Relaxed structures: Sr9Cd4Bi9

Biaxial strain was applied to Sr9Cd4Bi9 in the (010) plane. Positive strain is tensile. Indices refer to the conventional cell of the ordered crystal (Pbam). The atoms and the rest of the lattice relaxed, so that the only stress is the imposed one.

Sr9Cd4Bi9 (Pbam), relaxed in r2SCAN (our DFT code):
{"group": "Pbam", "cell": {"a": 13.356, "b": 23.586, "c": 4.912}, "sites": [["Bi", "2a", 0, 0, 0], ["Bi", "4g", 0.0437, 0.6464, 0], ["Bi", "4g", 0.1912, 0.8318, 0], ["Bi", "4h", 0.1181, 0.1928, 0.5], ["Bi", "4h", 0.1897, 0.509, 0.5], ["Cd", "4g", 0.1124, 0.2616, 0], ["Cd", "4g", 0.2277, 0.9546, 0], ["Sr", "2c", 0, 0.5, 0], ["Sr", "4g", 0.2102, 0.1028, 0], ["Sr", "4h", 0.0647, 0.9102, 0.5], ["Sr", "4h", 0.1254, 0.7365, 0.5], ["Sr", "4h", 0.1318, 0.3646, 0.5]]}

Sr9Cd4Bi9 (Pbam), relaxed in PBEsol (our DFT code):
{"group": "Pbam", "cell": {"a": 13.108, "b": 23.203, "c": 4.879}, "sites": [["Bi", "2a", 0, 0, 0], ["Bi", "4g", 0.0473, 0.6453, 0], ["Bi", "4g", 0.191, 0.8315, 0], ["Bi", "4h", 0.1131, 0.1933, 0.5], ["Bi", "4h", 0.1889, 0.5125, 0.5], ["Cd", "4g", 0.1111, 0.2624, 0], ["Cd", "4g", 0.2316, 0.9554, 0], ["Sr", "2c", 0, 0.5, 0], ["Sr", "4g", 0.2041, 0.1035, 0], ["Sr", "4h", 0.0688, 0.9114, 0.5], ["Sr", "4h", 0.1286, 0.7358, 0.5], ["Sr", "4h", 0.1296, 0.3654, 0.5]]}

Sr9Cd4Bi9 (Pbam), relaxed in r2SCAN+D3(BJ) (our DFT code):
{"group": "Pbam", "cell": {"a": 13.218, "b": 23.392, "c": 4.888}, "sites": [["Bi", "2a", 0, 0, 0], ["Bi", "4g", 0.0447, 0.646, 0], ["Bi", "4g", 0.1906, 0.8315, 0], ["Bi", "4h", 0.1172, 0.1926, 0.5], ["Bi", "4h", 0.1893, 0.5099, 0.5], ["Cd", "4g", 0.112, 0.2615, 0], ["Cd", "4g", 0.2288, 0.9547, 0], ["Sr", "2c", 0, 0.5, 0], ["Sr", "4g", 0.2084, 0.1029, 0], ["Sr", "4h", 0.0655, 0.9104, 0.5], ["Sr", "4h", 0.1261, 0.7362, 0.5], ["Sr", "4h", 0.1313, 0.3647, 0.5]]}

Sr9Cd4Bi9 (Pbam), relaxed in HISS (our DFT code):
{"group": "Pbam", "cell": {"a": 13.348, "b": 23.597, "c": 4.895}, "sites": [["Bi", "2a", 0, 0, 0], ["Bi", "4g", 0.0413, 0.6468, 0], ["Bi", "4g", 0.1907, 0.8327, 0], ["Bi", "4h", 0.1206, 0.1937, 0.5], ["Bi", "4h", 0.1913, 0.5087, 0.5], ["Cd", "4g", 0.1144, 0.2619, 0], ["Cd", "4g", 0.2255, 0.955, 0], ["Sr", "2c", 0, 0.5, 0], ["Sr", "4g", 0.2133, 0.1038, 0], ["Sr", "4h", 0.0609, 0.9095, 0.5], ["Sr", "4h", 0.1234, 0.737, 0.5], ["Sr", "4h", 0.133, 0.3653, 0.5]]}

Sr9Cd4Bi9 (Pbam), relaxed in HSE06 (our DFT code):
{"group": "Pbam", "cell": {"a": 13.336, "b": 23.593, "c": 4.916}, "sites": [["Bi", "2a", 0, 0, 0], ["Bi", "4g", 0.0432, 0.6463, 0], ["Bi", "4g", 0.1907, 0.8321, 0], ["Bi", "4h", 0.1183, 0.1933, 0.5], ["Bi", "4h", 0.1904, 0.5098, 0.5], ["Cd", "4g", 0.1131, 0.2618, 0], ["Cd", "4g", 0.2277, 0.9549, 0], ["Sr", "2c", 0, 0.5, 0], ["Sr", "4g", 0.2104, 0.1036, 0], ["Sr", "4h", 0.0632, 0.9101, 0.5], ["Sr", "4h", 0.125, 0.7365, 0.5], ["Sr", "4h", 0.1319, 0.3653, 0.5]]}

Sr9Cd4Bi9 (Pbam), relaxed in optB88-vdW (CP2K):
{"group": "Pbam", "cell": {"a": 13.476, "b": 23.713, "c": 4.976}, "sites": [["Bi", "2a", 0, 0, 0], ["Bi", "4g", 0.0481, 0.6447, 0], ["Bi", "4g", 0.1918, 0.83, 0], ["Bi", "4h", 0.1133, 0.1908, 0.5], ["Bi", "4h", 0.186, 0.5118, 0.5], ["Cd", "4g", 0.1087, 0.2613, 0], ["Cd", "4g", 0.233, 0.9539, 0], ["Sr", "2c", 0, 0.5, 0], ["Sr", "4g", 0.204, 0.1015, 0], ["Sr", "4h", 0.0695, 0.9115, 0.5], ["Sr", "4h", 0.1287, 0.3647, 0.5], ["Sr", "4h", 0.1291, 0.7347, 0.5]]}

Sr9Cd4Bi9 (Pbam), -1% biaxial strain in the (010) plane, relaxed in r2SCAN (our DFT code):
{"group": "Pbam", "cell": {"a": 13.223, "b": 23.775, "c": 4.863}, "sites": [["Bi", "2a", 0, 0, 0], ["Bi", "4g", 0.0438, 0.6466, 0], ["Bi", "4g", 0.1897, 0.8326, 0], ["Bi", "4h", 0.119, 0.193, 0.5], ["Bi", "4h", 0.1897, 0.509, 0.5], ["Cd", "4g", 0.1138, 0.2621, 0], ["Cd", "4g", 0.227, 0.9547, 0], ["Sr", "2c", 0, 0.5, 0], ["Sr", "4g", 0.2108, 0.1028, 0], ["Sr", "4h", 0.0629, 0.9099, 0.5], ["Sr", "4h", 0.1247, 0.7372, 0.5], ["Sr", "4h", 0.1322, 0.3655, 0.5]]}

Sr9Cd4Bi9 (Pbam), -1% biaxial strain in the (010) plane, relaxed in PBEsol (our DFT code):
{"group": "Pbam", "cell": {"a": 12.977, "b": 23.395, "c": 4.83}, "sites": [["Bi", "2a", 0, 0, 0], ["Bi", "4g", 0.0478, 0.6453, 0], ["Bi", "4g", 0.1897, 0.8323, 0], ["Bi", "4h", 0.1136, 0.1935, 0.5], ["Bi", "4h", 0.189, 0.5126, 0.5], ["Cd", "4g", 0.112, 0.2629, 0], ["Cd", "4g", 0.2311, 0.9554, 0], ["Sr", "2c", 0, 0.5, 0], ["Sr", "4g", 0.2041, 0.1034, 0], ["Sr", "4h", 0.0672, 0.9111, 0.5], ["Sr", "4h", 0.1284, 0.7365, 0.5], ["Sr", "4h", 0.1298, 0.3664, 0.5]]}

Sr9Cd4Bi9 (Pbam), -1% biaxial strain in the (010) plane, relaxed in r2SCAN+D3(BJ) (our DFT code):
{"group": "Pbam", "cell": {"a": 13.086, "b": 23.577, "c": 4.839}, "sites": [["Bi", "2a", 0, 0, 0], ["Bi", "4g", 0.045, 0.6461, 0], ["Bi", "4g", 0.1891, 0.8323, 0], ["Bi", "4h", 0.118, 0.1928, 0.5], ["Bi", "4h", 0.1893, 0.5099, 0.5], ["Cd", "4g", 0.1132, 0.2621, 0], ["Cd", "4g", 0.2281, 0.9548, 0], ["Sr", "2c", 0, 0.5, 0], ["Sr", "4g", 0.2087, 0.1028, 0], ["Sr", "4h", 0.0638, 0.9101, 0.5], ["Sr", "4h", 0.1256, 0.7369, 0.5], ["Sr", "4h", 0.1317, 0.3657, 0.5]]}

Sr9Cd4Bi9 (Pbam), -1% biaxial strain in the (010) plane, relaxed in HSE06 (our DFT code):
{"group": "Pbam", "cell": {"a": 13.202, "b": 23.78, "c": 4.867}, "sites": [["Bi", "2a", 0, 0, 0], ["Bi", "4g", 0.0434, 0.6464, 0], ["Bi", "4g", 0.1892, 0.833, 0], ["Bi", "4h", 0.1191, 0.1935, 0.5], ["Bi", "4h", 0.1903, 0.5099, 0.5], ["Cd", "4g", 0.1144, 0.2623, 0], ["Cd", "4g", 0.2271, 0.955, 0], ["Sr", "2c", 0, 0.5, 0], ["Sr", "4g", 0.2109, 0.1035, 0], ["Sr", "4h", 0.0615, 0.9099, 0.5], ["Sr", "4h", 0.1246, 0.7372, 0.5], ["Sr", "4h", 0.1323, 0.3662, 0.5]]}

Sr9Cd4Bi9 (Pbam), -1% biaxial strain in the (010) plane, relaxed in optB88-vdW (CP2K):
{"group": "Pbam", "cell": {"a": 13.34, "b": 23.908, "c": 4.927}, "sites": [["Bi", "2a", 0, 0, 0], ["Bi", "4g", 0.0485, 0.6446, 0], ["Bi", "4g", 0.1904, 0.8308, 0], ["Bi", "4h", 0.114, 0.1912, 0.5], ["Bi", "4h", 0.1863, 0.512, 0.5], ["Cd", "4g", 0.1096, 0.262, 0], ["Cd", "4g", 0.2323, 0.9541, 0], ["Sr", "2c", 0, 0.5, 0], ["Sr", "4g", 0.2041, 0.1016, 0], ["Sr", "4h", 0.0679, 0.9112, 0.5], ["Sr", "4h", 0.1286, 0.7353, 0.5], ["Sr", "4h", 0.1291, 0.3658, 0.5]]}

Sr9Cd4Bi9 (Pbam), +1% biaxial strain in the (010) plane, relaxed in r2SCAN (our DFT code):
{"group": "Pbam", "cell": {"a": 13.49, "b": 23.401, "c": 4.961}, "sites": [["Bi", "2a", 0, 0, 0], ["Bi", "4g", 0.0435, 0.6464, 0], ["Bi", "4g", 0.1926, 0.831, 0], ["Bi", "4h", 0.1172, 0.1926, 0.5], ["Bi", "4h", 0.1898, 0.509, 0.5], ["Cd", "4g", 0.1113, 0.2611, 0], ["Cd", "4g", 0.2284, 0.9544, 0], ["Sr", "2c", 0, 0.5, 0], ["Sr", "4g", 0.2096, 0.1029, 0], ["Sr", "4h", 0.0664, 0.9106, 0.5], ["Sr", "4h", 0.1259, 0.7357, 0.5], ["Sr", "4h", 0.1314, 0.3636, 0.5]]}

Sr9Cd4Bi9 (Pbam), +1% biaxial strain in the (010) plane, relaxed in PBEsol (our DFT code):
{"group": "Pbam", "cell": {"a": 13.239, "b": 23.009, "c": 4.927}, "sites": [["Bi", "2a", 0, 0, 0], ["Bi", "4g", 0.0471, 0.6454, 0], ["Bi", "4g", 0.1924, 0.8307, 0], ["Bi", "4h", 0.1124, 0.1931, 0.5], ["Bi", "4h", 0.1888, 0.5126, 0.5], ["Cd", "4g", 0.1101, 0.2619, 0], ["Cd", "4g", 0.2322, 0.9553, 0], ["Sr", "2c", 0, 0.5, 0], ["Sr", "4g", 0.2038, 0.1037, 0], ["Sr", "4h", 0.0705, 0.9117, 0.5], ["Sr", "4h", 0.129, 0.7351, 0.5], ["Sr", "4h", 0.1292, 0.3645, 0.5]]}

Sr9Cd4Bi9 (Pbam), +1% biaxial strain in the (010) plane, relaxed in r2SCAN+D3(BJ) (our DFT code):
{"group": "Pbam", "cell": {"a": 13.35, "b": 23.207, "c": 4.937}, "sites": [["Bi", "2a", 0, 0, 0], ["Bi", "4g", 0.0446, 0.6461, 0], ["Bi", "4g", 0.192, 0.8307, 0], ["Bi", "4h", 0.1163, 0.1924, 0.5], ["Bi", "4h", 0.1893, 0.5098, 0.5], ["Cd", "4g", 0.1108, 0.261, 0], ["Cd", "4g", 0.2294, 0.9546, 0], ["Sr", "2c", 0, 0.5, 0], ["Sr", "4g", 0.2079, 0.103, 0], ["Sr", "4h", 0.0672, 0.9107, 0.5], ["Sr", "4h", 0.1267, 0.7355, 0.5], ["Sr", "4h", 0.1308, 0.3637, 0.5]]}

Sr9Cd4Bi9 (Pbam), +1% biaxial strain in the (010) plane, relaxed in HSE06 (our DFT code):
{"group": "Pbam", "cell": {"a": 13.469, "b": 23.406, "c": 4.965}, "sites": [["Bi", "2a", 0, 0, 0], ["Bi", "4g", 0.0431, 0.6463, 0], ["Bi", "4g", 0.1921, 0.8313, 0], ["Bi", "4h", 0.1175, 0.1931, 0.5], ["Bi", "4h", 0.1905, 0.5098, 0.5], ["Cd", "4g", 0.1118, 0.2613, 0], ["Cd", "4g", 0.2284, 0.9547, 0], ["Sr", "2c", 0, 0.5, 0], ["Sr", "4g", 0.2098, 0.1037, 0], ["Sr", "4h", 0.0649, 0.9104, 0.5], ["Sr", "4h", 0.1255, 0.7357, 0.5], ["Sr", "4h", 0.1314, 0.3643, 0.5]]}

Sr9Cd4Bi9 (Pbam), +1% biaxial strain in the (010) plane, relaxed in optB88-vdW (CP2K):
{"group": "Pbam", "cell": {"a": 13.609, "b": 23.519, "c": 5.027}, "sites": [["Bi", "2a", 0, 0, 0], ["Bi", "4g", 0.048, 0.6449, 0], ["Bi", "4g", 0.1931, 0.8292, 0], ["Bi", "4h", 0.1124, 0.1905, 0.5], ["Bi", "4h", 0.1858, 0.5118, 0.5], ["Cd", "4g", 0.108, 0.2607, 0], ["Cd", "4g", 0.2337, 0.9538, 0], ["Sr", "2c", 0, 0.5, 0], ["Sr", "4g", 0.2037, 0.1016, 0], ["Sr", "4h", 0.0711, 0.9119, 0.5], ["Sr", "4h", 0.128, 0.3638, 0.5], ["Sr", "4h", 0.1298, 0.734, 0.5]]}

Sr9Cd4Bi9 (Pbam), +2% biaxial strain in the (010) plane, relaxed in r2SCAN (our DFT code):
{"group": "Pbam", "cell": {"a": 13.624, "b": 23.218, "c": 5.01}, "sites": [["Bi", "2a", 0, 0, 0], ["Bi", "4g", 0.0435, 0.6464, 0], ["Bi", "4g", 0.1941, 0.8301, 0], ["Bi", "4h", 0.116, 0.1923, 0.5], ["Bi", "4h", 0.1899, 0.509, 0.5], ["Cd", "4g", 0.1101, 0.2606, 0], ["Cd", "4g", 0.2293, 0.9542, 0], ["Sr", "2c", 0, 0.5, 0], ["Sr", "4g", 0.2087, 0.103, 0], ["Sr", "4h", 0.0682, 0.911, 0.5], ["Sr", "4h", 0.1266, 0.7349, 0.5], ["Sr", "4h", 0.1308, 0.3627, 0.5]]}

Sr9Cd4Bi9 (Pbam), +2% biaxial strain in the (010) plane, relaxed in PBEsol (our DFT code):
{"group": "Pbam", "cell": {"a": 13.37, "b": 22.821, "c": 4.976}, "sites": [["Bi", "2a", 0, 0, 0], ["Bi", "4g", 0.0467, 0.6455, 0], ["Bi", "4g", 0.1936, 0.8298, 0], ["Bi", "4h", 0.1116, 0.1929, 0.5], ["Bi", "4h", 0.1889, 0.5126, 0.5], ["Cd", "4g", 0.1094, 0.2614, 0], ["Cd", "4g", 0.2328, 0.9552, 0], ["Sr", "2c", 0, 0.5, 0], ["Sr", "4g", 0.2035, 0.1038, 0], ["Sr", "4h", 0.0721, 0.912, 0.5], ["Sr", "4h", 0.129, 0.3637, 0.5], ["Sr", "4h", 0.1294, 0.7342, 0.5]]}

Sr9Cd4Bi9 (Pbam), +2% biaxial strain in the (010) plane, relaxed in r2SCAN+D3(BJ) (our DFT code):
{"group": "Pbam", "cell": {"a": 13.482, "b": 23.026, "c": 4.986}, "sites": [["Bi", "2a", 0, 0, 0], ["Bi", "4g", 0.0445, 0.6461, 0], ["Bi", "4g", 0.1934, 0.8298, 0], ["Bi", "4h", 0.1152, 0.1921, 0.5], ["Bi", "4h", 0.1893, 0.5098, 0.5], ["Cd", "4g", 0.1098, 0.2605, 0], ["Cd", "4g", 0.2302, 0.9544, 0], ["Sr", "2c", 0, 0.5, 0], ["Sr", "4g", 0.2074, 0.1031, 0], ["Sr", "4h", 0.069, 0.9111, 0.5], ["Sr", "4h", 0.1274, 0.7347, 0.5], ["Sr", "4h", 0.1303, 0.3628, 0.5]]}

Sr9Cd4Bi9 (Pbam), +2% biaxial strain in the (010) plane, relaxed in HISS (our DFT code):
{"group": "Pbam", "cell": {"a": 13.614, "b": 23.235, "c": 4.993}, "sites": [["Bi", "2a", 0, 0, 0], ["Bi", "4g", 0.0412, 0.6467, 0], ["Bi", "4g", 0.1935, 0.831, 0], ["Bi", "4h", 0.1186, 0.1934, 0.5], ["Bi", "4h", 0.1918, 0.5086, 0.5], ["Cd", "4g", 0.112, 0.261, 0], ["Cd", "4g", 0.2267, 0.9547, 0], ["Sr", "2c", 0, 0.5, 0], ["Sr", "4g", 0.212, 0.1042, 0], ["Sr", "4h", 0.0642, 0.9101, 0.5], ["Sr", "4h", 0.1245, 0.7353, 0.5], ["Sr", "4h", 0.132, 0.3635, 0.5]]}

Sr9Cd4Bi9 (Pbam), +2% biaxial strain in the (010) plane, relaxed in HSE06 (our DFT code):
{"group": "Pbam", "cell": {"a": 13.602, "b": 23.223, "c": 5.014}, "sites": [["Bi", "2a", 0, 0, 0], ["Bi", "4g", 0.0431, 0.6463, 0], ["Bi", "4g", 0.1935, 0.8304, 0], ["Bi", "4h", 0.1165, 0.1929, 0.5], ["Bi", "4h", 0.1907, 0.5098, 0.5], ["Cd", "4g", 0.1107, 0.2609, 0], ["Cd", "4g", 0.229, 0.9545, 0], ["Sr", "2c", 0, 0.5, 0], ["Sr", "4g", 0.2092, 0.1039, 0], ["Sr", "4h", 0.0666, 0.9108, 0.5], ["Sr", "4h", 0.1262, 0.7348, 0.5], ["Sr", "4h", 0.1309, 0.3635, 0.5]]}

Sr9Cd4Bi9 (Pbam), +2% biaxial strain in the (010) plane, relaxed in optB88-vdW (CP2K):
{"group": "Pbam", "cell": {"a": 13.744, "b": 23.326, "c": 5.076}, "sites": [["Bi", "2a", 0, 0, 0], ["Bi", "4g", 0.0479, 0.6451, 0], ["Bi", "4g", 0.1944, 0.8283, 0], ["Bi", "4h", 0.1112, 0.1902, 0.5], ["Bi", "4h", 0.1856, 0.5118, 0.5], ["Cd", "4g", 0.1072, 0.2602, 0], ["Cd", "4g", 0.2348, 0.9535, 0], ["Sr", "2c", 0, 0.5, 0], ["Sr", "4g", 0.2029, 0.1016, 0], ["Sr", "4h", 0.0729, 0.9123, 0.5], ["Sr", "4h", 0.1274, 0.3628, 0.5], ["Sr", "4h", 0.1308, 0.7331, 0.5]]}

Sr9Cd4Bi9 (Pbam), +2% biaxial strain in the (010) plane, other dimensions held, relaxed in r2SCAN (our DFT code):
{"group": "Pbam", "cell": {"a": 13.624, "b": 23.583, "c": 5.01}, "sites": [["Bi", "2a", 0, 0, 0], ["Bi", "4g", 0.0419, 0.647, 0], ["Bi", "4g", 0.1926, 0.8312, 0], ["Bi", "4h", 0.1183, 0.1928, 0.5], ["Bi", "4h", 0.1905, 0.5079, 0.5], ["Cd", "4g", 0.1126, 0.261, 0], ["Cd", "4g", 0.2275, 0.9542, 0], ["Sr", "2c", 0, 0.5, 0], ["Sr", "4g", 0.2115, 0.1029, 0], ["Sr", "4h", 0.0656, 0.9107, 0.5], ["Sr", "4h", 0.1247, 0.7359, 0.5], ["Sr", "4h", 0.1321, 0.3632, 0.5]]}

Sr9Cd4Bi9 (Pbam), +2% biaxial strain in the (010) plane, other dimensions held, relaxed in PBEsol (our DFT code):
{"group": "Pbam", "cell": {"a": 13.37, "b": 23.204, "c": 4.976}, "sites": [["Bi", "2a", 0, 0, 0], ["Bi", "4g", 0.0456, 0.6459, 0], ["Bi", "4g", 0.1927, 0.8308, 0], ["Bi", "4h", 0.1135, 0.1933, 0.5], ["Bi", "4h", 0.1896, 0.5111, 0.5], ["Cd", "4g", 0.1111, 0.2617, 0], ["Cd", "4g", 0.2312, 0.955, 0], ["Sr", "2c", 0, 0.5, 0], ["Sr", "4g", 0.2057, 0.1035, 0], ["Sr", "4h", 0.0697, 0.9117, 0.5], ["Sr", "4h", 0.1278, 0.7353, 0.5], ["Sr", "4h", 0.1298, 0.364, 0.5]]}

Sr9Cd4Bi9 (Pbam), +2% biaxial strain in the (010) plane, other dimensions held, relaxed in r2SCAN+D3(BJ) (our DFT code):
{"group": "Pbam", "cell": {"a": 13.482, "b": 23.394, "c": 4.986}, "sites": [["Bi", "2a", 0, 0, 0], ["Bi", "4g", 0.043, 0.6466, 0], ["Bi", "4g", 0.192, 0.8309, 0], ["Bi", "4h", 0.1175, 0.1926, 0.5], ["Bi", "4h", 0.19, 0.5087, 0.5], ["Cd", "4g", 0.1122, 0.261, 0], ["Cd", "4g", 0.2284, 0.9543, 0], ["Sr", "2c", 0, 0.5, 0], ["Sr", "4g", 0.2099, 0.103, 0], ["Sr", "4h", 0.0663, 0.9108, 0.5], ["Sr", "4h", 0.1254, 0.7357, 0.5], ["Sr", "4h", 0.1315, 0.3633, 0.5]]}

Sr9Cd4Bi9 (Pbam), +2% biaxial strain in the (010) plane, other dimensions held, relaxed in HSE06 (our DFT code):
{"group": "Pbam", "cell": {"a": 13.602, "b": 23.593, "c": 5.014}, "sites": [["Bi", "2a", 0, 0, 0], ["Bi", "4g", 0.0413, 0.6469, 0], ["Bi", "4g", 0.192, 0.8315, 0], ["Bi", "4h", 0.1188, 0.1933, 0.5], ["Bi", "4h", 0.1912, 0.5087, 0.5], ["Cd", "4g", 0.1134, 0.2613, 0], ["Cd", "4g", 0.2274, 0.9545, 0], ["Sr", "2c", 0, 0.5, 0], ["Sr", "4g", 0.212, 0.1038, 0], ["Sr", "4h", 0.0639, 0.9105, 0.5], ["Sr", "4h", 0.1242, 0.7359, 0.5], ["Sr", "4h", 0.1323, 0.3639, 0.5]]}

Sr9Cd4Bi9 (Pbam), +2% biaxial strain in the (010) plane, other dimensions held, relaxed in optB88-vdW (CP2K):
{"group": "Pbam", "cell": {"a": 13.744, "b": 23.71, "c": 5.076}, "sites": [["Bi", "2a", 0, 0, 0], ["Bi", "4g", 0.0465, 0.6453, 0], ["Bi", "4g", 0.1932, 0.8292, 0], ["Bi", "4h", 0.1137, 0.1906, 0.5], ["Bi", "4h", 0.1863, 0.5104, 0.5], ["Cd", "4g", 0.1089, 0.2605, 0], ["Cd", "4g", 0.2329, 0.9533, 0], ["Sr", "2c", 0, 0.5, 0], ["Sr", "4g", 0.2053, 0.1014, 0], ["Sr", "4h", 0.0702, 0.9119, 0.5], ["Sr", "4h", 0.1286, 0.7341, 0.5], ["Sr", "4h", 0.1287, 0.3632, 0.5]]}
